Relaxed structures: Ge3Si

Films of Ge3Si with (010) faces were cut to different thicknesses. Hydrogen caps every broken bond. Indices refer to the conventional cell of the ordered crystal (Imm2). On the hexagonal axes of the simpler crystal in which Si and Ge aren't told apart, (010) is of the type {0001}. The in-plane lattice was held at the bulk's, and all atoms relaxed.

Ge3Si (Imm2), relaxed in r2SCAN (VASP):
{"group": "Imm2", "cell": {"a": 3.954, "b": 13.049, "c": 6.835}, "sites": [["Ge", "4d", 0, 0.1572, 0.3373], ["Ge", "4d", 0, 0.3462, 0.3292], ["Ge", "4d", 0, 0.4063, 0.6677], ["Si", "4d", 0, 0.0914, 0.6658]]}

The (010) surface of Ge3Si (Imm2), 6.5 Å film, hydrogen-capped, relaxed in r2SCAN (VASP):
12
Lattice="3.9538 0 0 0 6.837 0 0 0 20.2311" pbc="T T F"
H 0 2.213 6.603
H 1.977 5.763 6.573
Ge 0 2.24 8.141
Ge 1.977 5.735 8.112
Si 1.977 1.138 8.933
Ge 0 4.56 8.889
Si 1.977 1.138 11.298
Ge 0 4.56 11.342
Ge 0 2.24 12.09
Ge 1.977 5.735 12.119
H 0 2.213 13.628
H 1.977 5.763 13.658

The (010) surface of Ge3Si (Imm2), 6.5 Å film, hydrogen-capped, relaxed in PBEsol (Quantum ESPRESSO):
12
Lattice="3.9532 0 0 0 6.8265 0 0 0 20.2311" pbc="T T F"
H 0 2.208 6.597
H 1.977 5.753 6.565
Ge 0 2.237 8.147
Ge 1.977 5.726 8.114
Si 1.977 1.136 8.935
Ge 0 4.555 8.892
Si 1.977 1.136 11.296
Ge 0 4.555 11.339
Ge 0 2.237 12.084
Ge 1.977 5.726 12.117
H 0 2.208 13.634
H 1.977 5.753 13.667

The (010) surface of Ge3Si (Imm2), 13.1 Å film, hydrogen-capped, relaxed in r2SCAN (VASP):
20
Lattice="3.9538 0 0 0 6.837 0 0 0 26.7601" pbc="T T F"
H 0 2.165 6.618
H 1.977 5.812 6.566
Ge 1.977 5.748 8.104
Ge 0 2.229 8.156
Ge 0 4.561 8.861
Si 1.977 1.137 8.966
Si 1.977 1.135 11.336
Ge 0 4.561 11.316
Ge 0 2.255 12.139
Ge 1.977 5.719 12.158
Ge 0 2.301 14.602
Ge 1.977 5.673 14.621
Ge 1.977 1.143 15.444
Si 0 4.554 15.424
Si 0 4.556 17.794
Ge 1.977 1.142 17.899
Ge 1.977 5.648 18.604
Ge 0 2.33 18.656
H 1.977 5.583 20.142
H 0 2.394 20.194

The (010) surface of Ge3Si (Imm2), 13.1 Å film, hydrogen-capped, relaxed in PBEsol (Quantum ESPRESSO):
20
Lattice="3.9532 0 0 0 6.8265 0 0 0 26.7601" pbc="T T F"
H 0 2.158 6.62
H 1.977 5.805 6.568
Ge 1.977 5.739 8.117
Ge 0 2.225 8.17
Ge 0 4.554 8.872
Si 1.977 1.136 8.977
Si 1.977 1.134 11.343
Ge 0 4.556 11.322
Ge 0 2.251 12.14
Ge 1.977 5.711 12.162
Ge 0 2.297 14.598
Ge 1.977 5.664 14.62
Ge 1.977 1.143 15.438
Si 0 4.547 15.417
Si 0 4.549 17.783
Ge 1.977 1.141 17.888
Ge 0 2.326 18.643
Ge 1.977 5.638 18.59
H 1.977 5.572 20.14
H 0 2.391 20.193

The (010) surface of Ge3Si (Imm2), 19.6 Å film, hydrogen-capped, relaxed in r2SCAN (VASP):
28
Lattice="3.9538 0 0 0 6.837 0 0 0 33.2891" pbc="T T F"
H 0 2.164 6.624
H 1.977 5.815 6.569
Ge 1.977 5.749 8.106
Ge 0 2.229 8.162
Ge 0 4.562 8.863
Si 1.977 1.137 8.971
Si 1.977 1.133 11.342
Ge 0 4.565 11.317
Ge 0 2.259 12.137
Ge 1.977 5.716 12.167
Ge 0 2.308 14.599
Ge 1.977 5.664 14.635
Ge 1.977 1.143 15.421
Si 0 4.552 15.453
Si 0 4.552 17.836
Ge 1.977 1.143 17.868
Ge 0 2.308 18.69
Ge 1.977 5.664 18.654
Ge 1.977 5.716 21.122
Ge 0 2.259 21.153
Si 1.977 1.133 21.947
Ge 0 4.565 21.972
Si 1.977 1.137 24.318
Ge 0 4.562 24.426
Ge 0 2.229 25.127
Ge 1.977 5.749 25.183
H 0 2.164 26.665
H 1.977 5.815 26.72

The (010) surface of Ge3Si (Imm2), 19.6 Å film, hydrogen-capped, relaxed in PBEsol (Quantum ESPRESSO):
28
Lattice="3.9532 0 0 0 6.8265 0 0 0 33.2891" pbc="T T F"
H 0 2.151 6.632
H 1.977 5.813 6.572
Ge 1.977 5.741 8.121
Ge 0 2.223 8.181
Ge 0 4.555 8.874
Si 1.977 1.135 8.99
Ge 0 4.558 11.325
Si 1.977 1.131 11.357
Ge 0 2.256 12.144
Ge 1.977 5.705 12.175
Ge 0 2.307 14.604
Ge 1.977 5.655 14.639
Ge 1.977 1.143 15.422
Si 0 4.547 15.455
Si 0 4.547 17.834
Ge 1.977 1.143 17.867
Ge 0 2.307 18.685
Ge 1.977 5.655 18.651
Ge 0 2.256 21.145
Ge 1.977 5.705 21.114
Si 1.977 1.131 21.932
Ge 0 4.558 21.964
Si 1.977 1.135 24.299
Ge 0 4.555 24.415
Ge 0 2.223 25.109
Ge 1.977 5.741 25.169
H 0 2.151 26.658
H 1.977 5.813 26.717
